Relaxed structures: HfPt2

Films of HfPt2 were cut with (001), (100), (110) or (101) faces. Each has the bulk's composition, and bare surfaces. Indices refer to the conventional cell of the ordered crystal (I4/mmm). On the tetragonal axes of the simpler crystal in which Hf and Pt aren't told apart, (001) is of the type {001}, (100) is of the type {100}, (110) is of the type {110} and (101) is of the type {301}. The in-plane lattice was held at the bulk's, and all atoms relaxed.

The (001) surface of HfPt2 (I4/mmm), 13.0 Å film, relaxed in r2SCAN:
9
Lattice="3.439 0 0 0 3.439 0 0 0 24.4173" pbc="T T F"
Pt 0 0 6.497
Hf 1.719 1.719 7.916
Pt 0 0 9.288
Pt 1.719 1.719 10.811
Hf 0 0 12.209
Pt 1.719 1.719 13.606
Pt 0 0 15.129
Hf 1.719 1.719 16.501
Pt 0 0 17.92

The (001) surface of HfPt2 (I4/mmm), 13.0 Å film, relaxed in PBEsol:
9
Lattice="3.4207 0 0 0 3.4207 0 0 0 24.4173" pbc="T T F"
Pt 0 0 6.537
Hf 1.71 1.71 7.94
Pt 0 0 9.317
Pt 1.71 1.71 10.814
Hf 0 0 12.209
Pt 1.71 1.71 13.603
Pt 0 0 15.101
Hf 1.71 1.71 16.477
Pt 0 0 17.88

The (100) surface of HfPt2 (I4/mmm), 8.6 Å film, relaxed in r2SCAN:
15
Lattice="8.7093 0 0 0 3.439 0 0 0 19.8413" pbc="T T F"
Pt 1.412 1.719 6.587
Pt 7.297 1.719 6.587
Hf 4.355 1.719 6.696
Pt 2.965 0 8.118
Pt 5.744 0 8.118
Hf 0 0 8.188
Pt 1.4 1.719 9.921
Hf 4.355 1.719 9.921
Pt 7.31 1.719 9.921
Hf 0 0 11.653
Pt 2.965 0 11.723
Pt 5.744 0 11.723
Hf 4.355 1.719 13.145
Pt 1.412 1.719 13.254
Pt 7.297 1.719 13.254

The (100) surface of HfPt2 (I4/mmm), 8.6 Å film, relaxed in PBEsol:
15
Lattice="8.6425 0 0 0 3.4207 0 0 0 19.8413" pbc="T T F"
Pt 1.404 1.71 6.607
Pt 7.239 1.71 6.607
Hf 4.321 1.71 6.698
Pt 2.939 0 8.137
Pt 5.703 0 8.137
Hf 0 0 8.199
Pt 1.397 1.71 9.921
Hf 4.321 1.71 9.921
Pt 7.246 1.71 9.921
Hf 0 0 11.642
Pt 2.939 0 11.704
Pt 5.703 0 11.704
Hf 4.321 1.71 13.143
Pt 1.404 1.71 13.234
Pt 7.239 1.71 13.234

The (110) surface of HfPt2 (I4/mmm), 12.1 Å film, relaxed in r2SCAN:
15
Lattice="4.8634 0 0 -2.4317 4.3546 0 0 0 22.6751" pbc="T T F"
Hf 2.432 0 6.569
Pt 0 1.369 6.555
Pt 2.432 2.985 6.555
Hf 0 0 8.928
Pt 2.432 1.381 8.873
Pt 0 2.974 8.873
Hf 2.432 0 11.338
Pt 0 1.397 11.338
Pt 2.432 2.957 11.338
Hf 0 0 13.747
Pt 2.432 1.381 13.802
Pt 0 2.974 13.802
Hf 2.432 0 16.106
Pt 0 1.369 16.12
Pt 2.432 2.985 16.12

The (110) surface of HfPt2 (I4/mmm), 12.1 Å film, relaxed in PBEsol:
15
Lattice="4.8375 0 0 -2.4188 4.3212 0 0 0 22.6751" pbc="T T F"
Hf 2.419 0 6.582
Pt 0 1.364 6.585
Pt 2.419 2.957 6.585
Hf 0 0 8.942
Pt 2.419 1.375 8.887
Pt 0 2.946 8.887
Hf 2.419 0 11.338
Pt 0 1.395 11.338
Pt 2.419 2.926 11.338
Hf 0 0 13.733
Pt 2.419 1.375 13.788
Pt 0 2.946 13.788
Hf 2.419 0 16.093
Pt 0 1.364 16.091
Pt 2.419 2.957 16.091

The (101) surface of HfPt2 (I4/mmm), 12.7 Å film, relaxed in r2SCAN:
12
Lattice="3.439 0 0 -1.7195 4.6818 0 0 0 24.7012" pbc="T T F"
Pt 0 4.144 6.575
Hf 0 1.201 7.65
Pt 1.719 3.128 8.513
Pt 1.719 0.595 9.694
Hf 0 2.533 10.766
Pt 1.719 4.453 11.816
Pt 1.719 1.888 12.885
Hf 0 3.808 13.935
Pt 0 1.064 15.007
Pt 1.719 3.213 16.188
Hf 1.719 0.458 17.052
Pt 0 2.197 18.126

The (101) surface of HfPt2 (I4/mmm), 12.7 Å film, relaxed in PBEsol:
12
Lattice="3.4207 0 0 -1.7103 4.6474 0 0 0 24.7012" pbc="T T F"
Pt 0 4.075 6.631
Hf 0 1.2 7.662
Pt 1.71 3.113 8.563
Pt 1.71 0.579 9.695
Hf 0 2.505 10.776
Pt 1.71 4.426 11.811
Pt 1.71 1.868 12.89
Hf 0 3.789 13.925
Pt 0 1.068 15.006
Pt 1.71 3.181 16.138
Hf 1.71 0.447 17.039
Pt 0 2.22 18.071
